Relaxed structures: MgCd2HgTe4

Hydrostatic pressure was applied to MgCd2HgTe4. The atoms and the lattice relaxed at each pressure.

MgCd2HgTe4 (Pm), relaxed in BEEF-vdW (VASP):
{"group": "Pm", "cell": {"a": 8.133, "b": 4.72, "c": 8.146, "beta": 109.26}, "sites": [["Cd", "1a", 0.5022, 0, 0.5022], ["Cd", "1b", 0.9971, 0.5, 0.4993], ["Hg", "1a", 0.9999, 0, 0.9995], ["Mg", "1b", 0.5022, 0.5, 0.9997], ["Te", "1a", 0.1255, 0, 0.3774], ["Te", "1a", 0.6191, 0, 0.8786], ["Te", "1b", 0.1323, 0.5, 0.8746], ["Te", "1b", 0.6216, 0.5, 0.3687]]}

MgCd2HgTe4 (Pm), relaxed in PBE0 (our DFT code):
{"group": "Pm", "cell": {"a": 7.986, "b": 4.628, "c": 7.999, "beta": 109.37}, "sites": [["Cd", "1a", 0.5012, 0, 0.5009], ["Cd", "1b", 0.9986, 0.5, 0.5001], ["Hg", "1a", 0.9999, 0, 0.9995], ["Mg", "1b", 0.5019, 0.5, 0.9998], ["Te", "1a", 0.1247, 0, 0.3757], ["Te", "1a", 0.622, 0, 0.8772], ["Te", "1b", 0.1289, 0.5, 0.8759], ["Te", "1b", 0.6228, 0.5, 0.3709]]}

MgCd2HgTe4 (Pm), at 2 GPa, relaxed in HSE06 (our DFT code):
{"group": "Pm", "cell": {"a": 7.859, "b": 4.568, "c": 7.875, "beta": 109.22}, "sites": [["Cd", "1a", 0.5014, 0, 0.5015], ["Cd", "1b", 0.9979, 0.5, 0.5], ["Hg", "1a", 0.0001, 0, 0.9993], ["Mg", "1b", 0.5024, 0.5, 0.9997], ["Te", "1a", 0.1245, 0, 0.3757], ["Te", "1a", 0.6216, 0, 0.8779], ["Te", "1b", 0.1302, 0.5, 0.8759], ["Te", "1b", 0.6219, 0.5, 0.37]]}

MgCd2HgTe4 (Pm), at 2 GPa, relaxed in PBEsol (our DFT code):
{"group": "Pm", "cell": {"a": 7.784, "b": 4.535, "c": 7.805, "beta": 109.11}, "sites": [["Cd", "1a", 0.5009, 0, 0.5014], ["Cd", "1b", 0.9974, 0.5, 0.4997], ["Hg", "1a", 0.0009, 0, 0.9995], ["Mg", "1b", 0.503, 0.5, 0], ["Te", "1a", 0.1243, 0, 0.3763], ["Te", "1a", 0.6221, 0, 0.8768], ["Te", "1b", 0.1296, 0.5, 0.8747], ["Te", "1b", 0.6218, 0.5, 0.3716]]}

MgCd2HgTe4 (Pm), at 2 GPa, relaxed in r2SCAN (our DFT code):
{"group": "Pm", "cell": {"a": 7.856, "b": 4.57, "c": 7.874, "beta": 109.16}, "sites": [["Cd", "1a", 0.5013, 0, 0.5018], ["Cd", "1b", 0.9971, 0.5, 0.4997], ["Hg", "1a", 0.0006, 0, 0.9992], ["Mg", "1b", 0.503, 0.5, 0.9998], ["Te", "1a", 0.1244, 0, 0.3763], ["Te", "1a", 0.6213, 0, 0.8779], ["Te", "1b", 0.1309, 0.5, 0.8752], ["Te", "1b", 0.6213, 0.5, 0.37]]}

MgCd2HgTe4 (Pm), at 2 GPa, relaxed in BEEF-vdW (VASP):
{"group": "Pm", "cell": {"a": 7.974, "b": 4.639, "c": 7.993, "beta": 109.16}, "sites": [["Cd", "1a", 0.5012, 0, 0.5022], ["Cd", "1b", 0.9961, 0.5, 0.4998], ["Hg", "1a", 0.0006, 0, 0.9989], ["Mg", "1b", 0.504, 0.5, 0.9998], ["Te", "1a", 0.1243, 0, 0.3772], ["Te", "1a", 0.6196, 0, 0.8788], ["Te", "1b", 0.134, 0.5, 0.8751], ["Te", "1b", 0.6202, 0.5, 0.3682]]}

MgCd2HgTe4 (Pm), at 2 GPa, relaxed in PBE0 (our DFT code):
{"group": "Pm", "cell": {"a": 7.86, "b": 4.561, "c": 7.878, "beta": 109.34}, "sites": [["Cd", "1a", 0.5014, 0, 0.5012], ["Cd", "1b", 0.9981, 0.5, 0.5002], ["Hg", "1a", 0.0001, 0, 0.9995], ["Mg", "1b", 0.5022, 0.5, 0.9996], ["Te", "1a", 0.1246, 0, 0.3759], ["Te", "1a", 0.6216, 0, 0.8776], ["Te", "1b", 0.1298, 0.5, 0.876], ["Te", "1b", 0.622, 0.5, 0.37]]}

MgCd2HgTe4 (Pm), at 4 GPa, relaxed in HSE06 (our DFT code):
{"group": "Pm", "cell": {"a": 7.749, "b": 4.515, "c": 7.77, "beta": 109.11}, "sites": [["Cd", "1a", 0.5013, 0, 0.5029], ["Cd", "1b", 0.9958, 0.5, 0.499], ["Hg", "1a", 0.0021, 0, 0.9994], ["Mg", "1b", 0.5032, 0.5, 0.9993], ["Te", "1a", 0.1239, 0, 0.376], ["Te", "1a", 0.6227, 0, 0.8793], ["Te", "1b", 0.1314, 0.5, 0.875], ["Te", "1b", 0.6196, 0.5, 0.3691]]}

MgCd2HgTe4 (Pm), at 4 GPa, relaxed in PBEsol (our DFT code):
{"group": "Pm", "cell": {"a": 7.677, "b": 4.484, "c": 7.703, "beta": 109.0}, "sites": [["Cd", "1a", 0.5007, 0, 0.5029], ["Cd", "1b", 0.9945, 0.5, 0.4984], ["Hg", "1a", 0.0037, 0, 0.0002], ["Mg", "1b", 0.504, 0.5, 0.9991], ["Te", "1a", 0.1236, 0, 0.3771], ["Te", "1a", 0.6238, 0, 0.8783], ["Te", "1b", 0.131, 0.5, 0.8737], ["Te", "1b", 0.6188, 0.5, 0.3702]]}

MgCd2HgTe4 (Pm), at 4 GPa, relaxed in r2SCAN (our DFT code):
{"group": "Pm", "cell": {"a": 7.745, "b": 4.518, "c": 7.771, "beta": 109.05}, "sites": [["Cd", "1a", 0.5014, 0, 0.504], ["Cd", "1b", 0.994, 0.5, 0.4979], ["Hg", "1a", 0.0038, 0, 0.9999], ["Mg", "1b", 0.5038, 0.5, 0.9991], ["Te", "1a", 0.1238, 0, 0.3769], ["Te", "1a", 0.6233, 0, 0.8798], ["Te", "1b", 0.132, 0.5, 0.8736], ["Te", "1b", 0.618, 0.5, 0.3688]]}

MgCd2HgTe4 (Pm), at 4 GPa, relaxed in BEEF-vdW (VASP):
{"group": "Pm", "cell": {"a": 7.844, "b": 4.578, "c": 7.869, "beta": 109.03}, "sites": [["Cd", "1a", 0.5016, 0, 0.5071], ["Cd", "1b", 0.9901, 0.5, 0.4952], ["Hg", "1a", 0.0068, 0, 0.9998], ["Mg", "1b", 0.5047, 0.5, 0.9988], ["Te", "1a", 0.1237, 0, 0.3779], ["Te", "1a", 0.624, 0, 0.883], ["Te", "1b", 0.1349, 0.5, 0.8712], ["Te", "1b", 0.6143, 0.5, 0.367]]}

MgCd2HgTe4 (Pm), at 4 GPa, relaxed in PBE0 (our DFT code):
{"group": "Pm", "cell": {"a": 7.754, "b": 4.507, "c": 7.777, "beta": 109.28}, "sites": [["Cd", "1a", 0.5015, 0, 0.5022], ["Cd", "1b", 0.9966, 0.5, 0.4996], ["Hg", "1a", 0.0014, 0, 0.9996], ["Mg", "1b", 0.5029, 0.5, 0.9992], ["Te", "1a", 0.1242, 0, 0.3763], ["Te", "1a", 0.6222, 0, 0.8785], ["Te", "1b", 0.1309, 0.5, 0.8755], ["Te", "1b", 0.6203, 0.5, 0.3691]]}

MgCd2HgTe4 (Pm), at 6 GPa, relaxed in HSE06 (our DFT code):
{"group": "Pm", "cell": {"a": 7.624, "b": 4.473, "c": 7.63, "beta": 108.7}, "sites": [["Cd", "1a", 0.5016, 0, 0.5269], ["Cd", "1b", 0.9632, 0.5, 0.474], ["Hg", "1a", 0.0384, 0, 0.0079], ["Mg", "1b", 0.5044, 0.5, 0.9918], ["Te", "1a", 0.121, 0, 0.382], ["Te", "1a", 0.6496, 0, 0.9009], ["Te", "1b", 0.1329, 0.5, 0.8532], ["Te", "1b", 0.5889, 0.5, 0.3633]]}

MgCd2HgTe4 (Pm), at 6 GPa, relaxed in PBEsol (our DFT code):
{"group": "Pm", "cell": {"a": 7.575, "b": 4.448, "c": 7.612, "beta": 108.74}, "sites": [["Cd", "1a", 0.5005, 0, 0.5029], ["Cd", "1b", 0.9947, 0.5, 0.4991], ["Hg", "1a", 0.0033, 0, 0.9992], ["Mg", "1b", 0.5054, 0.5, 0.9996], ["Te", "1a", 0.1228, 0, 0.377], ["Te", "1a", 0.6228, 0, 0.8782], ["Te", "1b", 0.1323, 0.5, 0.874], ["Te", "1b", 0.6181, 0.5, 0.37]]}

MgCd2HgTe4 (Pm), at 6 GPa, relaxed in r2SCAN (our DFT code):
{"group": "Pm", "cell": {"a": 7.565, "b": 4.475, "c": 7.572, "beta": 108.25}, "sites": [["Cd", "1a", 0.5436, 0, 0.5052], ["Cd", "1b", 0.4541, 0.5, 0.9421], ["Hg", "1a", 0.0153, 0, 0.0657], ["Mg", "1b", 0.9859, 0.5, 0.5027], ["Te", "1a", 0.3872, 0, 0.1201], ["Te", "1a", 0.9164, 0, 0.6655], ["Te", "1b", 0.36, 0.5, 0.5683], ["Te", "1b", 0.8375, 0.5, 0.1304]]}

MgCd2HgTe4 (Pm), at 6 GPa, relaxed in PBE0 (our DFT code):
{"group": "Pm", "cell": {"a": 7.639, "b": 4.461, "c": 7.649, "beta": 109.04}, "sites": [["Cd", "1a", 0.5018, 0, 0.5252], ["Cd", "1b", 0.9655, 0.5, 0.4758], ["Hg", "1a", 0.0359, 0, 0.0077], ["Mg", "1b", 0.5041, 0.5, 0.9923], ["Te", "1a", 0.1213, 0, 0.3816], ["Te", "1a", 0.6478, 0, 0.8991], ["Te", "1b", 0.1323, 0.5, 0.8547], ["Te", "1b", 0.5913, 0.5, 0.3635]]}
